CrCuPb2Bi (P42/mnm)

The starting structure is that of PtPb3Bi (P42/mnm), with the Pb on one of its sites replaced by Cr, and Pt replaced by Cu.

Method
VASP relaxed the atoms and the lattice in PBE, with PBE PAW potentials (Cr_pv, Cu, Pb_d, Bi), a 520 eV cutoff, Gaussian smearing of 0.1 eV and 2×2×8 k-points along the computed cell's own vectors. The spins are collinear and spin–orbit coupling is left out, so no moment has an orbital part. An atom's moment is the part within a sphere round it, so the atoms' moments needn't add up to the cell's. In a test, such moments on V to Ni lay typically 0.2 to 0.4 μB from measured ordered moments. In a test, a search of spin orders like the one below ended with antiparallel spins for three in four known antiferromagnets, and with parallel ones for seven in eight ferromagnets.

Computing times, on virtual CPUs of a shared server
Method | k-points | Work | Runs | Total CPU time
PBE (VASP) | 2×2×8 | 1 cell of 20 atoms, relaxed | 10 | 12 h
A total includes any relaxation, mostly from another method's geometry, and further runs for band edges, spin states, other properties or references, whose cells and meshes can differ.

A machine-learned potential finds that the relaxed structure, once disturbed, distorts and gains about 40 meV per atom or more. The atoms moved far, or the cell changed much in shape, as it relaxed. So its bonds may not be those of the starting structure. The PBE formation energy is against the pure elements, each relaxed by the same method, and has no fitted corrections. In a test on known compounds, such values lay typically 0.05 eV per atom from measured enthalpies, and over 0.18 in one case of ten.

Structure
The crystal is tetragonal (P42/mnm). Its 20-atom cell in extended XYZ format, in Å:
20
Lattice="12.2256 0 0 0 12.2256 0 0 0 3.3614" pbc="T T T"
Cr 11.041 11.041 0
Cr 4.928 7.297 1.681
Cr 1.185 1.185 0
Cr 7.297 4.928 1.681
Cu 0.868 11.358 1.681
Cu 6.981 6.981 0
Cu 11.358 0.868 1.681
Cu 5.245 5.245 0
Pb 11.925 8.482 1.681
Pb 6.413 2.37 0
Pb 5.812 9.856 0
Pb 2.37 6.413 0
Pb 0.301 3.743 1.681
Pb 8.482 11.925 1.681
Pb 9.856 5.812 0
Pb 3.743 0.301 1.681
Bi 3.659 3.659 1.681
Bi 2.454 9.771 0
Bi 8.567 8.567 1.681
Bi 9.771 2.454 0

Spin moments in μB, in the same order of atoms:
PBE: 3.64 −3.64 3.64 −3.64 0.06 −0.06 0.06 −0.06 −0.03 0.03 0.03 0.03 −0.03 −0.03 0.03 −0.03 0.00 0.00 0.00 0.00

Results
Net spin moment of the 20-atom cell: PBE gives 0.00 μB
Formation energy: PBE gives 0.322 eV/atom
Volume: PBE gives 25.12 Å³ per atom

In PBE the state given has antiparallel spins that cancel, and no gap or one of under 0.1 eV. Its spins started with sizes of 3 μB on Cr. The crystal was first relaxed from a start with parallel spins, and two other patterns of signs were then tried at that geometry. The lower lay 2 meV per atom of Cr below the first state, so it was relaxed in its turn and is the one given. The first had parallel spins, with a net moment of 15.67 μB for this cell. So small a difference leaves the true order open. The relaxation kept the symmetry of the atoms and their starting spins. Any distortions of under 0.02 Å were then averaged out.

As the formation energy is positive, the crystal is unstable against its elements in this method.